Relaxed structures: Cu2Cd5

A uniaxial stress strained Cu2Cd5 along [0001]. Positive strain is tensile. The atoms and the rest of the lattice relaxed, so that the only stress is the imposed one.

Cu2Cd5 (P63/mmc), relaxed in PBE+D3(BJ) (CP2K):
{"group": "P6_3/mmc", "cell": {"a": 8.196, "c": 8.647}, "sites": [["Cd", "2a", 0, 0, 0], ["Cd", "6h", 0.0724, 0.5362, 0.25], ["Cd", "12k", 0.2037, 0.4074, 0.5401], ["Cu", "2d", "1/3", "2/3", 0.75], ["Cu", "6h", 0.1117, 0.2234, 0.25]]}

Cu2Cd5 (P63/mmc), -0.75% uniaxial strain along [0001], relaxed in PBE (VASP):
{"group": "P6_3/mmc", "cell": {"a": 8.382, "c": 8.755}, "sites": [["Cd", "2a", 0, 0, 0], ["Cd", "6h", 0.0719, 0.536, 0.25], ["Cd", "12k", 0.2032, 0.4065, 0.5413], ["Cu", "2d", "1/3", "2/3", 0.75], ["Cu", "6h", 0.1115, 0.223, 0.25]]}

Cu2Cd5 (P63/mmc), -0.75% uniaxial strain along [0001], relaxed in PBE+D3(BJ) (CP2K):
{"group": "P6_3/mmc", "cell": {"a": 8.213, "c": 8.587}, "sites": [["Cd", "2a", 0, 0, 0], ["Cd", "6h", 0.0724, 0.5362, 0.25], ["Cd", "12k", 0.2034, 0.4069, 0.5403], ["Cu", "2d", "1/3", "2/3", 0.75], ["Cu", "6h", 0.112, 0.224, 0.25]]}

Cu2Cd5 (P63/mmc), +0.75% uniaxial strain along [0001], relaxed in PBE (VASP):
{"group": "P6_3/mmc", "cell": {"a": 8.347, "c": 8.887}, "sites": [["Cd", "2a", 0, 0, 0], ["Cd", "6h", 0.0726, 0.5363, 0.25], ["Cd", "12k", 0.2038, 0.4076, 0.541], ["Cu", "2d", "1/3", "2/3", 0.75], ["Cu", "6h", 0.1107, 0.2214, 0.25]]}

Cu2Cd5 (P63/mmc), +0.75% uniaxial strain along [0001], relaxed in PBE+D3(BJ) (CP2K):
{"group": "P6_3/mmc", "cell": {"a": 8.175, "c": 8.716}, "sites": [["Cd", "2a", 0, 0, 0], ["Cd", "6h", 0.0725, 0.5362, 0.25], ["Cd", "12k", 0.2041, 0.4082, 0.5395], ["Cu", "2d", "1/3", "2/3", 0.75], ["Cu", "6h", 0.1112, 0.2224, 0.25]]}

Cu2Cd5 (P63/mmc), +1.5% uniaxial strain along [0001], relaxed in PBE (VASP):
{"group": "P6_3/mmc", "cell": {"a": 8.326, "c": 8.954}, "sites": [["Cd", "2a", 0, 0, 0], ["Cd", "6h", 0.0729, 0.5364, 0.25], ["Cd", "12k", 0.2041, 0.4082, 0.5408], ["Cu", "2d", "1/3", "2/3", 0.75], ["Cu", "6h", 0.1103, 0.2206, 0.25]]}

Cu2Cd5 (P63/mmc), +1.5% uniaxial strain along [0001], relaxed in PBE+D3(BJ) (CP2K):
{"group": "P6_3/mmc", "cell": {"a": 8.151, "c": 8.781}, "sites": [["Cd", "2a", 0, 0, 0], ["Cd", "6h", 0.0725, 0.5362, 0.25], ["Cd", "12k", 0.2045, 0.409, 0.5389], ["Cu", "2d", "1/3", "2/3", 0.75], ["Cu", "6h", 0.1104, 0.2208, 0.25]]}

Cu2Cd5 (P63/mmc), +1.5% uniaxial strain along [0001], other dimensions held, relaxed in PBE (VASP):
{"group": "P6_3/mmc", "cell": {"a": 8.369, "c": 8.954}, "sites": [["Cd", "2a", 0, 0, 0], ["Cd", "6h", 0.0726, 0.5363, 0.25], ["Cd", "12k", 0.2039, 0.4077, 0.5411], ["Cu", "2d", "1/3", "2/3", 0.75], ["Cu", "6h", 0.1104, 0.2208, 0.25]]}

Cu2Cd5 (P63/mmc), +1.5% uniaxial strain along [0001], other dimensions held, relaxed in PBE+D3(BJ) (CP2K):
{"group": "P6_3/mmc", "cell": {"a": 8.196, "c": 8.781}, "sites": [["Cd", "2a", 0, 0, 0], ["Cd", "6h", 0.0723, 0.5361, 0.25], ["Cd", "12k", 0.2042, 0.4085, 0.5393], ["Cu", "2d", "1/3", "2/3", 0.75], ["Cu", "6h", 0.1107, 0.2213, 0.25]]}
